TiPt2S3Se3 (Cm)

TiPt2S3Se3 was derived from SnPt2S3Se3 (Cm; itself made from PtSe2 by substitution) by replacing Sn by Ti.

VASP relaxed the cell in rev-vdW-DF2, with PBE PAW potentials (S, Ti_sv, Se, Pt), a 500 eV cutoff, Gaussian smearing of 0.1 eV.

Computing times, on virtual CPUs of a shared Intel Xeon server
Method | k-points | One run
rev-vdW-DF2 (VASP) | 9×9×4 | not given
HSE06 (VASP) | 5×5×2 | not given
PBEsol+DMFT (w2dynamics) | 10×10×4 | 14 min on 8 CPUs
One run is the wall time to compute the 9-atom cell from scratch, at fixed geometry with those k-points, plus any analysis of its bands, orbitals and charges, which differs between methods. DMFT's k-points and times are for primitive cells, which can have fewer atoms, and one run covers its bands and all the iterations of its loop.

The formation energy's elemental references include the S8 molecule.

Formation energy (eV/atom): rev-vdW-DF2 gives −0.684
Volume per atom (Å³): rev-vdW-DF2 gives 20.39

It has no band gap in rev-vdW-DF2. Dynamical mean-field theory (PBEsol+DMFT in w2dynamics; U = 3.7 eV and J = 0.57 eV on Ti d; a static U of 3 eV on S p and 3 eV on Se p) describes the paramagnet at 600 K. Such results depend on U and J, and some true Mott insulators stay metals. The paramagnet is a Fermi liquid. It has a mass enhancement of 1.0 and no large unscreened d moment.

The crystal is monoclinic (Cm). Its primitive cell in fractional coordinates:
a, b, c = 6.447, 6.447, 8.612 Å; α, β, γ = 106.12°, 106.12°, 32.38°
S 0.7143 0.7143 0.6278
S 0.342 0.342 0.9622
S 0.6214 0.6214 0.0493
Se 0.0003 0.0003 0.7006
Se 0.0182 0.0182 0.2942
Se 0.3137 0.3137 0.3757
Ti 0.9746 0.9746 0.9733
Pt 0.3503 0.3503 0.6809
Pt 0.6652 0.6652 0.336

Ti has 4 S at 2.42 to 2.51 and 2 Se at 2.46 to 2.66 Å.